Computed properties of FeMoPSb (P3m1)

This crystal was modelled from FeMoPAs (P3m1; itself made from MnAs by substitution) by replacing As by Sb.

Method
VASP relaxed the cell in PBEsol, with PBE PAW potentials (P, Fe, Mo_sv, Sb), a 450 eV cutoff, Gaussian smearing of 0.1 eV. A copy was also relaxed with the machine-learned potential MACE-MPA-0.

Computing times, on virtual CPUs of a shared server
Method | k-points | One run
PBEsol (VASP) | 14×14×7 | 5.5 min on 1 CPU
MACE-MPA-0 | n/a | under 1 s on 1 CPU
One run is the wall time to compute the 4-atom cell from scratch, at fixed geometry with those k-points, plus any analysis of its bands, orbitals and charges, which differs between methods.

A machine-learned potential finds that this structure, once disturbed, distorts and gains at least 12 meV per atom. The density of states is a broadened average over interpolated bands, and can be 20% or more from the value at the Fermi level itself. The formation energy's elemental references include orthorhombic P. The Fermi velocity is from interpolated bands, which at times puts it 10 to 20% too low. Bulk FeMoPSb was computed with parallel spins. At its relaxed geometry under PBEsol, the lower of two antiparallel starts ends within 15 meV per magnetic atom, so the true order is left open.

Properties
Property | PBEsol | MACE-MPA-0
Formation energy (eV/atom) | −0.235 | −0.157
Spin moment per atom (μB) | 0.26 | n/a
Volume per atom (Å³) | 15.24 | 15.63
Bulk modulus (GPa) | n/a | 119
Density of states at E_F (states/eV per atom) | 0.98 | n/a
Mean Fermi velocity (10⁵ m/s) | 2.2 | n/a

It has no band gap in PBEsol, and the states at the Fermi level are mainly Fe d and Mo d.

Stability
At 0 K, MACE-MPA-0 finds it unstable, with imaginary vibration in a supercell of 16 atoms (down to 82i cm⁻¹).

Structure
The crystal is trigonal (P3m1). Its primitive cell in POSCAR format:
FeMoPSb
1.0
3.2806 0 0
-1.6403 2.8411 0
0 0 6.5423
P Fe Sb Mo
1 1 1 1
Direct
0.6667 0.3333 0.7252
0 0 0.5426
0.3333 0.6667 0.2706
0 0 0.9617